Relaxed structures: Ca4PtBiO

One point defect at a time was put into Ca4PtBiO: O vacancy; Bi vacancy; Ca-on-Bi antisite. The perfect cell has 35 atoms. Its lattice was held, and the atoms relaxed.

Ca4PtBiO (I4mm), relaxed in r2SCAN:
{"group": "I4mm", "cell": {"a": 4.63, "c": 16.045}, "sites": [["Bi", "2a", 0, 0, 0.1993], ["Ca", "2a", 0, 0, 0.6487], ["Ca", "2a", 0, 0, 0.9998], ["Ca", "4b", 0, 0.5, 0.345], ["O", "2a", 0, 0, 0.8554], ["Pt", "2a", 0, 0, 0.4711]]}

Ca4PtBiO (I4mm), relaxed in PBEsol:
{"group": "I4mm", "cell": {"a": 4.587, "c": 15.952}, "sites": [["Bi", "2a", 0, 0, 0.1991], ["Ca", "2a", 0, 0, 0.6485], ["Ca", "2a", 0, 0, 0], ["Ca", "4b", 0, 0.5, 0.345], ["O", "2a", 0, 0, 0.856], ["Pt", "2a", 0, 0, 0.4707]]}

A neutral O vacancy in Ca4PtBiO (I4mm), 35-atom cell, relaxed in r2SCAN:
{"group": "I4", "cell": {"a": 10.352, "c": 16.045}, "sites": [["Bi", "2a", 0, 0, 0.4025], ["Bi", "8c", 0.0999, 0.7008, 0.8998], ["Ca", "2a", 0, 0, 0.2096], ["Ca", "2a", 0, 0, 0.8461], ["Ca", "4b", 0, 0.5, 0.0464], ["Ca", "8c", 0.0977, 0.7004, 0.7009], ["Ca", "8c", 0.0995, 0.6997, 0.3458], ["Ca", "8c", 0.0996, 0.1994, 0.546], ["Ca", "8c", 0.105, 0.2092, 0.0444], ["O", "8c", 0.0973, 0.7007, 0.5562], ["Pt", "2a", 0, 0, 0.6707], ["Pt", "8c", 0.0962, 0.7102, 0.168]]}

A neutral O vacancy in Ca4PtBiO (I4mm), 35-atom cell, relaxed in PBEsol:
{"group": "I4", "cell": {"a": 10.256, "c": 15.952}, "sites": [["Bi", "2a", 0, 0, 0.4028], ["Bi", "8c", 0.0999, 0.7011, 0.8996], ["Ca", "2a", 0, 0, 0.2099], ["Ca", "2a", 0, 0, 0.8452], ["Ca", "4b", 0, 0.5, 0.0464], ["Ca", "8c", 0.0986, 0.7001, 0.7011], ["Ca", "8c", 0.0993, 0.7001, 0.3458], ["Ca", "8c", 0.0996, 0.1996, 0.5462], ["Ca", "8c", 0.1048, 0.2088, 0.0444], ["O", "8c", 0.0977, 0.7005, 0.5567], ["Pt", "2a", 0, 0, 0.6701], ["Pt", "8c", 0.0958, 0.7114, 0.1674]]}

A neutral Bi vacancy in Ca4PtBiO (I4mm), 35-atom cell, relaxed in r2SCAN:
{"group": "I4", "cell": {"a": 10.352, "c": 16.045}, "sites": [["Bi", "8c", 0.1057, 0.6998, 0.2992], ["Ca", "2a", 0, 0, 0.2464], ["Ca", "2a", 0, 0, 0.6026], ["Ca", "4b", 0, 0.5, 0.4464], ["Ca", "8c", 0.0995, 0.1999, 0.4469], ["Ca", "8c", 0.0997, 0.2, 0.9463], ["Ca", "8c", 0.1018, 0.7008, 0.0993], ["Ca", "8c", 0.1022, 0.6895, 0.7472], ["O", "2a", 0, 0, 0.4576], ["O", "8c", 0.1001, 0.7007, 0.9531], ["Pt", "2a", 0, 0, 0.0684], ["Pt", "8c", 0.1001, 0.7004, 0.5717]]}

A neutral Bi vacancy in Ca4PtBiO (I4mm), 35-atom cell, relaxed in PBEsol:
{"group": "I4", "cell": {"a": 10.256, "c": 15.952}, "sites": [["Bi", "8c", 0.1056, 0.7001, 0.299], ["Ca", "2a", 0, 0, 0.2461], ["Ca", "2a", 0, 0, 0.6032], ["Ca", "4b", 0, 0.5, 0.4464], ["Ca", "8c", 0.0994, 0.1999, 0.447], ["Ca", "8c", 0.0999, 0.2, 0.9462], ["Ca", "8c", 0.1014, 0.7011, 0.0995], ["Ca", "8c", 0.1021, 0.6892, 0.747], ["O", "2a", 0, 0, 0.4587], ["O", "8c", 0.0999, 0.7008, 0.9534], ["Pt", "2a", 0, 0, 0.0683], ["Pt", "8c", 0.1004, 0.7002, 0.5713]]}

A neutral Ca-on-Bi antisite in Ca4PtBiO (I4mm), 35-atom cell, relaxed in r2SCAN:
{"group": "I4", "cell": {"a": 10.352, "c": 16.045}, "sites": [["Bi", "8c", 0.1226, 0.6893, 0.3011], ["Ca", "2a", 0, 0, 0.2629], ["Ca", "2a", 0, 0, 0.5735], ["Ca", "2a", 0, 0, 0.7718], ["Ca", "4b", 0, 0.5, 0.4559], ["Ca", "8c", 0.0963, 0.2015, 0.9611], ["Ca", "8c", 0.1002, 0.2048, 0.437], ["Ca", "8c", 0.1094, 0.6636, 0.7385], ["Ca", "8c", 0.1277, 0.6921, 0.104], ["O", "2a", 0, 0, 0.4239], ["O", "8c", 0.1022, 0.6996, 0.9629], ["Pt", "2a", 0, 0, 0.0824], ["Pt", "8c", 0.092, 0.7186, 0.5692]]}

A neutral Ca-on-Bi antisite in Ca4PtBiO (I4mm), 35-atom cell, relaxed in PBEsol:
{"group": "I4", "cell": {"a": 10.256, "c": 15.952}, "sites": [["Bi", "8c", 0.1226, 0.6891, 0.3008], ["Ca", "2a", 0, 0, 0.2626], ["Ca", "2a", 0, 0, 0.5755], ["Ca", "2a", 0, 0, 0.7767], ["Ca", "4b", 0, 0.5, 0.4547], ["Ca", "8c", 0.097, 0.2016, 0.9614], ["Ca", "8c", 0.1, 0.2044, 0.437], ["Ca", "8c", 0.1098, 0.6648, 0.7386], ["Ca", "8c", 0.1258, 0.6921, 0.1039], ["O", "2a", 0, 0, 0.4236], ["O", "8c", 0.1018, 0.6998, 0.9628], ["Pt", "2a", 0, 0, 0.0818], ["Pt", "8c", 0.0922, 0.7181, 0.5685]]}
